Relaxed structures: AgCuAl

In AgCuAl at 16 GPa, every Al atom was replaced by Sn or Au. Each began in the structure of AgCuAl, and the atoms and the lattice relaxed at 16 GPa within its symmetry.

AgCuAl (I4mm), at 16 GPa, relaxed in PBEsol+D3(BJ) (VASP):
{"group": "I4mm", "cell": {"a": 2.985, "c": 8.352}, "sites": [["Ag", "2a", 0, 0, 0.0001], ["Al", "2a", 0, 0, 0.3226], ["Cu", "2a", 0, 0, 0.6773]]}

AgCuAl (I4mm), at 16 GPa, relaxed in LDA (SIESTA):
{"group": "I4mm", "cell": {"a": 2.997, "c": 8.391}, "sites": [["Ag", "2a", 0, 0, 0.0003], ["Al", "2a", 0, 0, 0.3224], ["Cu", "2a", 0, 0, 0.6773]]}

AgCuSn (I4mm), at 16 GPa, relaxed in PBEsol+D3(BJ) (VASP):
{"group": "I4mm", "cell": {"a": 3.301, "c": 8.16}, "sites": [["Ag", "2a", 0, 0, 0.0072], ["Cu", "2a", 0, 0, 0.6636], ["Sn", "2a", 0, 0, 0.3293]]}

AgCuSn (I4mm), at 16 GPa, relaxed in LDA (SIESTA):
{"group": "I4mm", "cell": {"a": 3.312, "c": 8.269}, "sites": [["Ag", "2a", 0, 0, 0.0086], ["Cu", "2a", 0, 0, 0.6622], ["Sn", "2a", 0, 0, 0.3292]]}

AgCuAu (I4mm), at 16 GPa, relaxed in r2SCAN (VASP):
{"group": "I4mm", "cell": {"a": 2.766, "c": 11.065}, "sites": [["Ag", "2a", 0, 0, 0.0104], ["Au", "2a", 0, 0, 0.3232], ["Cu", "2a", 0, 0, 0.6664]]}

AgCuAu (I4mm), at 16 GPa, relaxed in PBEsol (GPAW):
{"group": "I4mm", "cell": {"a": 2.757, "c": 10.988}, "sites": [["Ag", "2a", 0, 0, 0.0102], ["Au", "2a", 0, 0, 0.3241], ["Cu", "2a", 0, 0, 0.6657]]}

AgCuAu (I4mm), at 16 GPa, relaxed in PBEsol+D3(BJ) (VASP):
{"group": "I4mm", "cell": {"a": 2.72, "c": 10.84}, "sites": [["Ag", "2a", 0, 0, 0.01], ["Au", "2a", 0, 0, 0.324], ["Cu", "2a", 0, 0, 0.666]]}

AgCuAu (I4mm), at 16 GPa, relaxed in LDA (SIESTA):
{"group": "I4mm", "cell": {"a": 2.736, "c": 10.853}, "sites": [["Ag", "2a", 0, 0, 0.0104], ["Au", "2a", 0, 0, 0.3236], ["Cu", "2a", 0, 0, 0.666]]}
